Crystal record: PtV2S4Se2 (C2/m)

This crystal was modelled from PtNb2S4Se2 (C2/m) by replacing Nb by V.

How was it computed?
We optimised the atoms and lattice with plane-wave r2SCAN+D3(BJ) in our DFT code, keeping the symmetry. For comparison we relaxed it with the hybrid HSE06+D3(BJ) (our DFT code), rVV10 (our DFT code) and BEEF-vdW (VASP).

Computing times, on virtual CPUs of a shared AMD EPYC server
Method | k-points | One run
r2SCAN+D3(BJ) (our DFT code) | 9×9×9 | 89 s on 2 CPUs
rVV10 (our DFT code) | 9×9×9 | 1.9 min on 1 CPU
BEEF-vdW (VASP) | 9×9×9 | not given
HSE06+D3(BJ) (our DFT code) | 9×9×9 | 64 s on 16 CPUs
PBEsol+DMFT (w2dynamics) | 12×12×12 | not given
One run is the wall time to compute the 9-atom cell from scratch, at fixed geometry with those k-points, plus any analysis of its bands, orbitals and charges, which differs between methods. DMFT's k-points and times are for primitive cells, which can have fewer atoms, and one run covers its bands and all the iterations of its loop.

The formation energy's elemental references include the S8 molecule. HSE06+D3(BJ) (our DFT code): In tests on layered crystals, this functional made a layer's own lattice about 1% too small, and put the layers about 3% too close. HSE06+D3(BJ) tends to make a metal's bands too wide and its moments too large, so a GGA is often nearer to measurement. BEEF-vdW is a GGA with nonlocal correlation for dispersion forces, fitted with surface chemistry in mind. The density of states is a broadened average over interpolated bands, and can be 20% or more from the value at the Fermi level itself.

Where are the atoms?
{"space_group": "C2/m (No. 12)", "abc_angstrom": [12.049, 3.109, 9.628], "angles": [90, 114.31, 90], "sites": [["S", "4i", 0.2102, 0, 0.1317], ["S", "4i", 0.3255, 0, 0.4494], ["Se", "4i", 0.0042, 0, 0.2564], ["V", "4i", 0.6775, 0, 0.2954], ["Pt", "2a", 0, 0, 0]]}

What does the calculation predict?
Property | r2SCAN+D3(BJ) | HSE06+D3(BJ) | rVV10 | BEEF-vdW
Formation energy (eV/atom) | −0.773 | −0.783 | −0.678 | −0.630
Volume per atom (Å³) | 18.26 | 16.90 | 19.12 | 20.14
Bulk modulus (GPa) | n/a | n/a | 46 | n/a
Density of states at E_F (states/eV per atom) | 0.21 | 0.14 | 0.24 | 0.23
Shear modulus (GPa) | n/a | n/a | 21 | n/a
Highest phonon at Γ (cm⁻¹) | 413 | n/a | 380 | n/a

It has no band gap in r2SCAN+D3(BJ). It has none in HSE06+D3(BJ) either. Dynamical mean-field theory (PBEsol+DMFT in w2dynamics; U = 4.9 eV and J = 0.64 eV on V d; a static U of 3 eV on S p and 3 eV on Se p) describes the paramagnet at 600 K. Such results depend on U and J, and some true Mott insulators stay metals. The paramagnet is a Fermi liquid. It has a mass enhancement of 1.1 and no large unscreened d moment.

What is known of its stability?
At 0 K, r2SCAN+D3(BJ) finds no imaginary vibration at the zone centre.